Relaxed structures: Ba5CaMg4

Films of Ba5CaMg4 with (101) faces were cut to different thicknesses. Each has the bulk's composition, and bare surfaces. Indices refer to the conventional cell of the ordered crystal (P4/mmm). The in-plane lattice was held at the bulk's, and all atoms relaxed.

The (101) surface of Ba5CaMg4 (P4/mmm), 4.2 Å film, relaxed in r2SCAN:
10
Lattice="23.4696 0 0 0 4.3953 0 0 0 16.3963" pbc="T T F"
Ba 18.533 0 6.331
Ba 14.204 0 6.462
Mg 2.274 2.198 7.389
Mg 5.342 2.198 7.947
Ba 22.68 0 8.198
Ca 10.945 2.198 8.198
Mg 16.548 2.198 8.449
Mg 19.615 2.198 9.008
Ba 7.686 0 9.935
Ba 3.357 0 10.065

The (101) surface of Ba5CaMg4 (P4/mmm), 4.2 Å film, relaxed in PBEsol:
10
Lattice="22.8503 0 0 0 4.294 0 0 0 16.3963" pbc="T T F"
Ba 13.772 0 6.365
Ba 18.028 0 6.424
Mg 2.257 2.147 7.309
Mg 5.369 2.147 7.942
Ba 22.081 0 8.198
Ca 10.656 2.147 8.198
Mg 15.943 2.147 8.454
Mg 19.056 2.147 9.088
Ba 3.284 0 9.972
Ba 7.54 0 10.031

The (101) surface of Ba5CaMg4 (P4/mmm), 8.4 Å film, relaxed in r2SCAN:
20
Lattice="23.4696 0 0 0 4.3953 0 0 0 20.5816" pbc="T T F"
Ba 13.774 0 6.058
Ba 18.371 0 6.916
Mg 3.059 2.198 7.019
Ca 10.14 2.198 7.516
Mg 6.324 2.198 7.95
Ba 23.139 0 8.302
Mg 15.625 2.198 8.294
Mg 20.224 2.198 9.392
Ba 3.727 0 9.787
Ba 12.904 0 10.054
Ba 8.196 0 10.528
Ba 17.373 0 10.795
Mg 0.876 2.198 11.189
Ba 21.43 0 12.279
Mg 5.475 2.198 12.288
Mg 14.776 2.198 12.632
Ca 10.96 2.198 13.066
Mg 18.041 2.198 13.563
Ba 2.728 0 13.666
Ba 7.326 0 14.524

The (101) surface of Ba5CaMg4 (P4/mmm), 8.4 Å film, relaxed in PBEsol:
20
Lattice="22.8503 0 0 0 4.294 0 0 0 20.5816" pbc="T T F"
Ba 13.391 0 6.145
Ba 17.867 0 6.992
Mg 2.884 2.147 7.089
Ca 9.894 2.147 7.568
Mg 6.159 2.147 8.033
Ba 22.51 0 8.314
Mg 15.169 2.147 8.392
Mg 19.674 2.147 9.457
Ba 3.631 0 9.782
Ba 12.516 0 10.068
Ba 8.027 0 10.514
Ba 16.912 0 10.799
Mg 0.869 2.147 11.125
Mg 5.374 2.147 12.19
Ba 20.883 0 12.267
Mg 14.384 2.147 12.549
Ca 10.649 2.147 13.014
Mg 17.659 2.147 13.493
Ba 2.676 0 13.589
Ba 7.152 0 14.437

The (101) surface of Ba5CaMg4 (P4/mmm), 12.6 Å film, relaxed in r2SCAN:
30
Lattice="23.4696 0 0 0 4.3953 0 0 0 24.767" pbc="T T F"
Ba 14.04 0 6.325
Mg 2.946 2.198 6.68
Ba 18.448 0 7.212
Mg 6.187 2.198 7.384
Ca 10.305 2.198 7.599
Ba 23.147 0 8.07
Mg 15.776 2.198 8.776
Ba 3.733 0 9.443
Mg 20.383 2.198 9.629
Ba 7.747 0 9.996
Ba 12.981 0 10.257
Mg 0.992 2.198 10.815
Ba 17.631 0 11.284
Mg 5.525 2.198 12.054
Ba 21.89 0 12.383
Ca 10.155 2.198 12.383
Mg 14.785 2.198 12.713
Ba 2.679 0 13.483
Mg 19.318 2.198 13.952
Ba 7.329 0 14.51
Ba 12.563 0 14.771
Mg 23.397 2.198 15.138
Ba 16.577 0 15.324
Mg 4.533 2.198 15.991
Ba 20.633 0 16.697
Ca 10.005 2.198 17.168
Mg 14.123 2.198 17.383
Ba 1.862 0 17.555
Mg 17.364 2.198 18.087
Ba 6.27 0 18.442

The (101) surface of Ba5CaMg4 (P4/mmm), 12.6 Å film, relaxed in PBEsol:
30
Lattice="22.8503 0 0 0 4.294 0 0 0 24.767" pbc="T T F"
Ba 13.666 0 6.445
Mg 2.77 2.147 6.829
Ba 17.95 0 7.337
Mg 6.059 2.147 7.525
Ca 10.058 2.147 7.653
Ba 22.505 0 8.143
Mg 15.318 2.147 8.897
Ba 3.676 0 9.49
Mg 19.811 2.147 9.733
Ba 7.637 0 10.042
Ba 12.564 0 10.282
Mg 0.984 2.147 10.836
Ba 17.14 0 11.321
Mg 5.444 2.147 12.063
Ba 21.312 0 12.383
Ca 9.887 2.147 12.383
Mg 14.33 2.147 12.704
Ba 2.634 0 13.446
Mg 18.79 2.147 13.931
Ba 7.21 0 14.485
Ba 12.137 0 14.725
Mg 22.813 2.147 15.034
Ba 16.098 0 15.277
Mg 4.456 2.147 15.87
Ba 20.119 0 16.624
Ca 9.717 2.147 17.114
Mg 13.715 2.147 17.242
Ba 1.824 0 17.43
Mg 17.004 2.147 17.938
Ba 6.108 0 18.322

The (101) surface of Ba5CaMg4 (P4/mmm), 16.7 Å film, relaxed in r2SCAN:
40
Lattice="23.4696 0 0 0 4.3953 0 0 0 28.9523" pbc="T T F"
Ba 14.171 0 6.415
Mg 2.784 2.198 6.499
Mg 5.987 2.198 7.191
Ba 18.477 0 7.255
Ca 10.602 2.198 7.728
Ba 23.044 0 8.036
Mg 15.884 2.198 8.835
Ba 3.631 0 9.235
Mg 20.363 2.198 9.621
Ba 7.709 0 9.735
Ba 13.17 0 10.413
Mg 0.98 2.198 10.774
Ba 17.672 0 11.385
Mg 5.423 2.198 11.709
Ba 21.902 0 12.318
Ca 10.061 2.198 12.266
Mg 14.941 2.198 13.014
Ba 2.794 0 13.352
Mg 19.373 2.198 14.072
Ba 7.018 0 14.162
Ba 12.502 0 14.79
Mg 0.147 2.198 14.88
Ba 16.726 0 15.601
Mg 4.579 2.198 15.939
Ba 21.088 0 16.634
Ca 9.459 2.198 16.687
Mg 14.097 2.198 17.244
Ba 1.848 0 17.568
Mg 18.54 2.198 18.178
Ba 6.35 0 18.54
Ba 11.811 0 19.218
Mg 22.627 2.198 19.331
Ba 15.889 0 19.717
Mg 3.636 2.198 20.117
Ba 19.945 0 20.917
Ca 8.918 2.198 21.225
Ba 1.043 0 21.697
Mg 13.533 2.198 21.761
Ba 5.349 0 22.538
Mg 16.736 2.198 22.453

The (101) surface of Ba5CaMg4 (P4/mmm), 16.7 Å film, relaxed in PBEsol:
40
Lattice="22.8503 0 0 0 4.294 0 0 0 28.9523" pbc="T T F"
Ba 13.73 0 6.589
Mg 2.671 2.147 6.674
Ba 17.958 0 7.39
Mg 5.974 2.147 7.422
Ca 10.229 2.147 7.807
Ba 22.429 0 8.143
Mg 15.403 2.147 8.996
Ba 3.578 0 9.323
Mg 19.8 2.147 9.747
Ba 7.598 0 9.912
Ba 12.7 0 10.48
Mg 0.997 2.147 10.845
Ba 17.195 0 11.446
Mg 5.296 2.147 11.768
Ba 21.338 0 12.366
Ca 9.779 2.147 12.397
Mg 14.528 2.147 12.99
Ba 2.74 0 13.394
Mg 18.852 2.147 14.06
Ba 6.834 0 14.194
Ba 12.171 0 14.759
Mg 0.153 2.147 14.892
Ba 16.265 0 15.559
Mg 4.477 2.147 15.962
Ba 20.517 0 16.586
Ca 9.226 2.147 16.556
Mg 13.709 2.147 17.184
Ba 1.81 0 17.506
Mg 18.008 2.147 18.107
Ba 6.305 0 18.472
Ba 11.407 0 19.04
Mg 22.055 2.147 19.205
Ba 15.427 0 19.629
Mg 3.602 2.147 19.957
Ba 19.426 0 20.809
Ca 8.776 2.147 21.146
Mg 13.031 2.147 21.53
Ba 1.047 0 21.563
Mg 16.334 2.147 22.278
Ba 5.275 0 22.364
